CdZn2STeSe (I212121)

This crystal was derived from CdZn2STe2 (C222; itself made from ZnTe by substitution) by replacing 50% of the Te by Se in an ordered pattern.

Structure relaxed by HSE06 in our DFT code. Also run on that structure: r2SCAN+SOC (our DFT code). Relaxed separately: r2SCAN (our DFT code).

Computing times, on virtual CPUs of a shared AMD EPYC server
Method | k-points | One run
HSE06 (our DFT code) | 7×7×7 | 1.9 min on 16 CPUs
r2SCAN (our DFT code) | 7×7×7 | 2.6 min on 2 CPUs
r2SCAN+SOC (our DFT code) | 7×7×7 | 3 min on 6 CPUs
One run is the wall time to compute the 12-atom cell from scratch, at fixed geometry with those k-points, plus any analysis of its bands, orbitals and charges, which differs between methods.

The formation energy's elemental references include the S8 molecule.

The crystal is orthorhombic (I212121). Its primitive cell in fractional coordinates:
a, b, c = 4.102, 7.08, 10.358 Å; α, β, γ = 109.98°, 101.42°, 90°
S 0.25 0.7553 0.5
S 0.75 0.2447 0.5
Zn 0.9326 0.4326 0.3652
Zn 0.4231 0.9231 0.3463
Zn 0.0769 0.0769 0.6537
Zn 0.5674 0.5674 0.6348
Cd 0.5587 0 0
Cd 0.9413 0.5 0
Te 0.1563 0.6563 0.8125
Te 0.3437 0.3437 0.1875
Se 0.6535 0.1535 0.8071
Se 0.8465 0.8465 0.1929

Property | HSE06 | r2SCAN | r2SCAN+SOC
Band gap (eV) | 1.06 | 0.68 | 0.61
Formation energy (eV/atom) | −0.573 | −0.568 | n/a
Volume per atom (Å³) | 23.03 | 22.86 | n/a
Harmonic-mean electron mass (m_e) | n/a | 0.102 | n/a
Harmonic-mean hole mass (m_e) | n/a | 0.42 | n/a

In HSE06 the gap is indirect. Local-orbital LDA in the program CP2K disagrees on the band gap, giving 0.00 eV. LDA in the program VASP disagrees on the band gap, giving 0.00 eV.

At 0 K, the machine-learned potential PET-OMat-S finds no imaginary vibration in a supercell of 24 atoms. Its HSE06 energy of mixing from CdZn2STe2 and CdZn2SSe2 in the C222 structure is +11 meV/atom.